Computed properties of ScGa2AlN4 (Cmm2)

ScGa2AlN4 was derived from ScIn2AlN4 (P4mm; itself made from ScN by substitution) by replacing In by Ga, then rearranging the Al and Sc atoms into a pattern of space group Cmm2.

Method
The geometry is from PBE (VASP, 520 eV cutoff) under symmetry constraints. Single-point runs followed with r2SCAN (VASP). Values from the machine-learned potential MACE-MPA-0 follow a separate relaxation.

Computing times, on virtual CPUs of a shared server
Method | k-points | One run
PBE (VASP) | 5×5×3 | 5 min on 4 CPUs
r2SCAN (VASP) | 5×5×3 | 5.6 min on 8 CPUs
MACE-MPA-0 | n/a | 1.1 s on 1 CPU
One run is the wall time to compute the 24-atom cell from scratch, at fixed geometry with those k-points, plus any analysis of its bands, orbitals and charges, which differs between methods.

Structure
Orthorhombic, Cmm2 (No. 35), with a = 4.373 Å, b = 12.871 Å, c = 8.492 Å
N 4e (0, 0.3381, 0.252), 2a (0, 0, 0.233), 4e (0, 0.1738, 0.488), 2b (0, 1/2, 0.501), 4e (0, 0.3405, 0.737), 2a (0, 0, 0.750), 4e (0, 0.1714, 0.007), 2b (0, 1/2, 0.987)
Al 4e (0, 0.3325, 0.493), 2b (0, 1/2, 0.743)
Sc 2a (0, 0, 0.488), 4e (0, 0.1669, 0.748)
Ga 4e (0, 0.3353, 0.001), 2a (0, 0, 0.994), 4e (0, 0.1679, 0.247), 2b (0, 1/2, 0.244)

Stability
At 0 K, MACE-MPA-0 finds it unstable, with imaginary vibration at the zone centre (down to 137i cm⁻¹).

Properties
Method | Band gap (eV) | Formation energy (eV/atom) | Volume per atom (Å³) | Harmonic-mean hole mass (m_e)
PBE | 1.41 | −0.725 | 9.96 | 0.45
MACE-MPA-0 | n/a | −0.764 | 9.93 | n/a
r2SCAN | 1.86 | n/a | n/a | n/a

In PBE the gap is direct in this ordered cell; the valence edge is mainly N p; the conduction edge is mainly Sc d.